Trigonal ScInO from first principles

The starting structure is a calculated one from the Alexandria database (agm001007272).

Method
Structure relaxed by r2SCAN in our DFT code. Relaxed separately: PBEsol (our DFT code).

Computing times, on virtual CPUs of a shared AMD EPYC server
Method | k-points | One run
r2SCAN (our DFT code) | 13×13×13 | 1.8 min on 1 CPU
PBEsol (our DFT code) | 13×13×13 | 65 s on 1 CPU
rMS-RPBEl (VASP) | 13×13×13 | not given
r2SCAN (our DFT code, second run) | 13×13×13 | 70 s on 1 CPU
HISS (our DFT code) | 11×11×11 | 68 s on 16 CPUs
HSE06 (our DFT code) | 11×11×11 | 29 s on 16 CPUs
One run is the wall time to compute the 6-atom cell from scratch, at fixed geometry with those k-points, plus any analysis of its bands, orbitals and charges, which differs between methods.

The plasma energy is the unscreened one, from the bands' slopes on the Fermi surface, which was sampled on a fine grid of its own, and not on the k-mesh. It is not the plasmon's energy, which is shifted by transitions between bands. Among metals that have been measured, Drude fits to optical data mostly come within 10% of such values for simple and noble metals. They are up to about 40% lower for transition metals and their compounds, and lower still for strongly correlated ones. The mean over directions is a root mean square, and can be far from the value in any one direction: here the values in the basal plane and along c differ by a factor of up to 3.4. The product ρλ of resistivity and mean free path follows from the Fermi surface alone, which was sampled on a fine grid of its own, and not on the k-mesh. It assumes one mean free path λ for all electrons, and gives neither ρ nor λ by itself. The smaller it is, the less resistivity a thin film's or wire's surfaces add. As a guide to real films it is rough: among metals that have been measured, fits to resistivity against thickness match it for some, and are larger for most, at times tenfold. The mean over directions is a harmonic one, and can be far from the value in any one direction: here the values in the basal plane and along c differ by a factor of up to 3.5.

Structure
{"space_group": "R-3m (No. 166, hexagonal axes)", "abc_angstrom": [3.466, 3.466, 30.431], "angles": [90, 90, 120], "sites": [["O", "6c", 0, 0, 0.1952], ["Sc", "6c", 0, 0, 0.1221], ["In", "6c", 0, 0, 0.3715]]}

Stability
At 0 K, PBEsol finds it unstable against strain.

Properties
Method | Formation energy (eV/atom) | Volume per atom (Å³) | Drude plasma energy (mean over directions), in eV | Resistivity times mean free path, ρλ (mean over directions), in 10⁻¹⁶ Ω m²
r2SCAN | −2.231 | 17.59 | 4.58 | 17.4
PBEsol | −2.097 | 17.22 | 4.54 | 16.8

It has no band gap in r2SCAN, and the states at the Fermi level are mainly Sc d and In p. It has none in HISS or HSE06 either. The machine-learned potential SevenNet-0 disagrees on the volume per atom, giving 18.99 Å³.